Relaxed structures: Sb2Ga2S3Te3

In Sb2Ga2S3Te3, every Sb atom was replaced by As or Bi. Each began in the structure of Sb2Ga2S3Te3, and the atoms and the lattice relaxed within its symmetry.

Sb2Ga2S3Te3 (R3m), unstable to distortion according to a learned potential, relaxed in rev-vdW-DF2 (VASP):
{"group": "R3m", "cell": {"a": 3.945, "c": 56.588}, "sites": [["Ga", "3a", 0, 0, 0.2008], ["Ga", "3a", 0, 0, 0.6946], ["S", "3a", 0, 0, 0.0007], ["S", "3a", 0, 0, 0.5067], ["S", "3a", 0, 0, 0.8861], ["Sb", "3a", 0, 0, 0.3025], ["Sb", "3a", 0, 0, 0.8089], ["Te", "3a", 0, 0, 0.1094], ["Te", "3a", 0, 0, 0.3871], ["Te", "3a", 0, 0, 0.6032]]}

As2Ga2S3Te3 (R3m), relaxed in rev-vdW-DF2 (VASP):
{"group": "R3m", "cell": {"a": 3.794, "c": 56.296}, "sites": [["As", "3a", 0, 0, 0.1905], ["As", "3a", 0, 0, 0.6983], ["Ga", "3a", 0, 0, 0.3082], ["Ga", "3a", 0, 0, 0.8001], ["S", "3a", 0, 0, 0.0009], ["S", "3a", 0, 0, 0.1134], ["S", "3a", 0, 0, 0.4943], ["Te", "3a", 0, 0, 0.3947], ["Te", "3a", 0, 0, 0.6125], ["Te", "3a", 0, 0, 0.8871]]}

Bi2Ga2S3Te3 (R3m), unstable to distortion according to a learned potential, relaxed in rev-vdW-DF2 (VASP):
{"group": "R3m", "cell": {"a": 3.987, "c": 57.332}, "sites": [["Bi", "3a", 0, 0, 0.1916], ["Bi", "3a", 0, 0, 0.698], ["Ga", "3a", 0, 0, 0.3047], ["Ga", "3a", 0, 0, 0.7987], ["S", "3a", 0, 0, 0.1138], ["S", "3a", 0, 0, 0.4922], ["S", "3a", 0, 0, 0.9983], ["Te", "3a", 0, 0, 0.3981], ["Te", "3a", 0, 0, 0.6129], ["Te", "3a", 0, 0, 0.8918]]}

As2Ga2S3Te3 (R3m), held on the lattice of Sb2Ga2S3Te3, relaxed in r2SCAN+rVV10 (VASP):
{"group": "R3m", "cell": {"a": 3.924, "c": 57.3}, "sites": [["As", "3a", 0, 0, 0.3037], ["As", "3a", 0, 0, 0.8101], ["Ga", "3a", 0, 0, 0.1986], ["Ga", "3a", 0, 0, 0.6924], ["S", "3a", 0, 0, 0.5048], ["S", "3a", 0, 0, 0.8832], ["S", "3a", 0, 0, 0.9988], ["Te", "3a", 0, 0, 0.1154], ["Te", "3a", 0, 0, 0.3842], ["Te", "3a", 0, 0, 0.6089]]}

As2Ga2S3Te3 (R3m), held on the lattice of Sb2Ga2S3Te3, relaxed in rev-vdW-DF2 (VASP):
{"group": "R3m", "cell": {"a": 3.945, "c": 56.587}, "sites": [["As", "3a", 0, 0, 0.3029], ["As", "3a", 0, 0, 0.8099], ["Ga", "3a", 0, 0, 0.1993], ["Ga", "3a", 0, 0, 0.6924], ["S", "3a", 0, 0, 0.505], ["S", "3a", 0, 0, 0.8847], ["S", "3a", 0, 0, 0.9985], ["Te", "3a", 0, 0, 0.1145], ["Te", "3a", 0, 0, 0.3854], ["Te", "3a", 0, 0, 0.6074]]}
